Crystal record: HgSnS (Cmcm)

The starting structure is a calculated one from the Alexandria database (agm001024833).

How was it computed?
r2SCAN+rVV10: meta-GGA DFT (VASP), gave the structure

Computing times, on virtual CPUs of a shared Intel Xeon server
Method | k-points | One run
r2SCAN+rVV10 (VASP) | 10×7×10 | 2.7 min on 8 CPUs
MS-B86bl (VASP) | 10×7×10 | 2.7 min on 4 CPUs
HSE06 (VASP) | 8×6×8 | 28 min on 16 CPUs
One run is the wall time to compute the 6-atom cell from scratch, at fixed geometry with those k-points, plus any analysis of its bands, orbitals and charges, which differs between methods. HSE06 (VASP) takes its exact exchange from every second k-point along each axis.

A machine-learned potential finds that this structure, once disturbed, distorts and gains at least 7 meV per atom. The formation energy's elemental references include the S8 molecule. The density of states is a broadened average over interpolated bands, and can be 20% or more from the value at the Fermi level itself.

Where are the atoms?
The crystal is orthorhombic (Cmcm). Its primitive cell in extended XYZ format, in Å:
6
Lattice="3.7446 0 0 0 0 5.8587 1.8723 -7.2338 0" pbc="T T T"
S 3.745 -4.342 4.394
S 1.872 -2.892 1.465
Sn 1.872 -2.553 4.394
Sn 3.745 -4.681 1.465
Hg 0 0 2.929
Hg 0 0 0

What does the calculation predict?
Method | Formation energy (eV/atom) | Volume per atom (Å³) | Density of states at E_F (states/eV per atom)
r2SCAN+rVV10 | −0.296 | 26.45 | 0.08

It has no band gap in r2SCAN+rVV10. It has none in HSE06 either.